Relaxed structures: CaB2SiO6

The amount of S in CaB2SiO6 was varied, by putting it in place of one O atom in cells of 40 and 10 atoms. In each cell the atoms and the lattice relaxed.

S substituting for O in CaB2SiO6 (R-3), 4.17% S, relaxed in r2SCAN (VASP):
40
Lattice="4.8059 -2.7428 5.3745 -4.4523 -2.7159 5.0675 -0.1536 -5.4273 -5.2047" pbc="T T T"
Si -2.361 -6.737 -2.653
Si 2.247 -6.788 -2.468
O 0.428 -4.122 -1.666
O -1.453 -5.631 -1.566
B -0.086 -5.395 -1.613
O 0.791 -6.464 -1.462
Ca 2.259 -4.112 0.105
S -0.431 -4.12 1.125
O -3.061 -5.771 1.396
O -2.647 -8.144 1.473
B -2.203 -6.844 1.568
O 3.802 -6.538 1.637
B 0.152 -2.496 1.564
O -0.72 -1.462 1.587
O 1.983 -8.122 1.652
B 2.461 -6.834 1.73
O -0.839 -6.674 1.661
O 1.568 -5.805 1.728
O 1.501 -2.404 1.664
Si -4.492 -5.441 2.422
Si 0.106 -5.56 2.712
O -3.552 -4.319 3.487
B -2.198 -4.055 3.506
B 0.049 -8.22 3.63
O -1.753 -2.742 3.595
O 0.989 -9.212 3.727
O -1.291 -8.483 3.695
O 0.441 -6.906 3.745
O 3.331 -5.155 3.74
O -1.328 -5.122 3.68
B 2.422 -4.123 3.689
O 1.065 -4.436 3.753
O 2.813 -2.804 3.795
Ca 0.232 -10.847 5.202
Ca 2.137 -6.794 5.186
Ca 0.196 -2.75 5.232
O -0.099 -6.748 6.715
O -0.584 -4.386 6.829
B 0.309 -5.43 6.882
O 1.665 -5.148 6.855

S substituting for O in CaB2SiO6 (R-3), 4.17% S, relaxed in PBEsol (VASP):
40
Lattice="4.8086 -2.7429 5.3549 -4.4524 -2.7162 5.0467 -0.1551 -5.4224 -5.1818" pbc="T T T"
Si -2.363 -6.734 -2.64
Si 2.247 -6.783 -2.454
O -1.46 -5.617 -1.553
B -0.088 -5.392 -1.602
O 0.44 -4.118 -1.649
O 0.784 -6.47 -1.447
Ca 2.245 -4.108 0.105
S -0.439 -4.124 1.115
O -3.055 -5.757 1.388
O -2.659 -8.141 1.463
O 1.971 -8.119 1.642
B -2.204 -6.84 1.563
O -0.834 -6.68 1.649
O 3.812 -6.548 1.632
B 0.152 -2.5 1.558
O -0.715 -1.455 1.574
B 2.463 -6.831 1.725
O 1.577 -5.789 1.713
O 1.507 -2.417 1.653
Si -4.494 -5.436 2.414
Si 0.108 -5.554 2.702
O -3.558 -4.305 3.478
B -2.195 -4.054 3.489
B 0.051 -8.216 3.616
O -1.737 -2.742 3.583
O 0.983 -9.222 3.721
O -1.297 -8.465 3.692
O 0.46 -6.904 3.733
O 3.326 -5.163 3.736
O -1.335 -5.132 3.672
O 1.06 -4.42 3.744
B 2.424 -4.12 3.677
O 2.829 -2.801 3.785
Ca 0.234 -10.845 5.187
Ca 2.137 -6.793 5.173
Ca 0.196 -2.748 5.213
O -0.112 -6.748 6.686
O 1.672 -5.161 6.823
O -0.575 -4.373 6.798
B 0.31 -5.429 6.857

S substituting for O in CaB2SiO6 (R-3), 16.7% S, relaxed in r2SCAN (VASP):
10
Lattice="-4.6648 0.0364 -0.2974 -2.3009 -4.2221 -0.0907 2.652 1.3208 5.6622" pbc="T T T"
S -2.711 -0.019 1.097
B -4.38 -2.618 1.485
O -3.037 -2.57 1.675
O -0.591 -1.623 1.83
Si -2.093 -1.529 2.771
O -1.709 -2.975 3.716
O -3.577 -1.076 3.714
O -1.193 -0.382 3.848
B 0.168 -0.082 3.794
Ca 0.064 -2.919 5.377

S substituting for O in CaB2SiO6 (R-3), 16.7% S, relaxed in PBEsol (VASP):
10
Lattice="-4.6686 0.0351 -0.3011 -2.3039 -4.2129 -0.0923 2.6624 1.3175 5.6106" pbc="T T T"
S -2.721 -0.026 1.085
B -4.379 -2.616 1.457
O -3.029 -2.579 1.637
O -0.579 -1.605 1.794
Si -2.092 -1.517 2.738
O -1.693 -2.968 3.682
O -3.585 -1.089 3.686
O -1.196 -0.369 3.819
B 0.173 -0.083 3.76
Ca 0.063 -2.916 5.337
